Relaxed structures: Ge

Films of Ge with (11-20) faces were cut to different thicknesses. Hydrogen caps every broken bond. The in-plane lattice was held at the bulk's, and all atoms relaxed.

The (11-20) surface of Ge (R-3), 7.4 Å film, hydrogen-capped, relaxed in PBEsol (GPAW):
20
Lattice="5.8587 0 0 -1.9529 5.6955 0 0 0 21.7468" pbc="T T F"
H 5.529 0.655 6.157
H 3.133 2.757 6.997
H 1.982 0.211 7.116
Ge 0.531 0.658 7.46
H 0.867 4.072 7.749
Ge 0.283 2.821 8.487
Ge 3.682 2.862 8.46
Ge 3.379 5.142 9.304
Ge 3.383 0.899 9.901
Ge -0.528 5.389 10.838
Ge 0.528 3.154 10.908
Ge 4.428 1.949 11.846
Ge 2.479 3.402 12.443
Ge 1.67 0.026 13.259
Ge 2.177 5.681 13.287
H -0.867 4.472 13.997
Ge 1.422 2.189 14.287
H -0.029 2.636 14.631
H 4.678 0.091 14.749
H 2.283 2.192 15.589

The (11-20) surface of Ge (R-3), 12.3 Å film, hydrogen-capped, relaxed in PBEsol (GPAW):
28
Lattice="5.8587 0 0 -1.9529 5.6955 0 0 0 26.6803" pbc="T T F"
H 5.539 0.633 6.143
H 3.109 2.725 7.028
H 1.987 0.217 7.123
Ge 0.528 0.652 7.455
H 0.848 4.069 7.705
Ge 0.271 2.825 8.459
Ge 3.67 2.852 8.485
Ge 3.38 5.139 9.308
Ge 3.398 0.897 9.954
Ge 0.559 3.156 10.878
Ge -0.533 5.375 10.86
Ge 4.483 1.955 11.889
Ge 2.518 3.411 12.4
Ge 1.663 0.01 13.308
Ge 2.243 5.685 13.372
Ge 1.388 2.284 14.281
Ge -0.577 3.74 14.791
Ge 4.438 0.32 15.82
Ge 3.347 2.54 15.802
Ge 0.507 4.799 16.726
Ge 0.526 0.557 17.372
Ge 0.235 2.844 18.196
Ge 3.635 2.87 18.221
H 3.057 1.627 18.976
Ge 3.378 5.044 19.226
H 1.919 5.479 19.557
H 0.797 2.971 19.653
H -1.633 5.063 20.537

The (11-20) surface of Ge (R-3), 17.3 Å film, hydrogen-capped, relaxed in PBEsol (GPAW):
36
Lattice="5.8587 0 0 -1.9529 5.6955 0 0 0 31.6138" pbc="T T F"
H 5.545 0.626 6.142
H 3.103 2.733 7.03
H 1.991 0.224 7.128
Ge 0.53 0.656 7.455
H 0.847 4.075 7.692
Ge 0.27 2.833 8.45
Ge 3.669 2.859 8.486
Ge 3.384 5.145 9.312
Ge 3.403 0.904 9.958
Ge 0.57 3.163 10.868
Ge -0.53 5.381 10.866
Ge 4.495 1.967 11.889
Ge 2.521 3.409 12.402
Ge 1.662 0.003 13.321
Ge 2.244 5.69 13.357
Ge 1.388 2.279 14.285
Ge -0.56 3.742 14.838
Ge 4.468 0.32 15.799
Ge 3.343 2.528 15.815
Ge 0.56 4.801 16.776
Ge 0.564 0.569 17.329
Ge 0.291 2.844 18.292
Ge 3.615 2.854 18.257
Ge 3.338 5.134 19.211
Ge 3.317 0.88 19.724
Ge 0.53 3.162 20.748
Ge -0.57 5.38 20.746
Ge 4.409 1.944 21.656
Ge 2.475 3.398 22.302
Ge 2.189 5.685 23.128
Ge 1.683 0.014 23.164
H -0.847 4.469 23.922
Ge 1.422 2.192 24.159
H -0.038 2.624 24.485
H 4.708 0.114 24.584
H 2.267 2.222 25.472
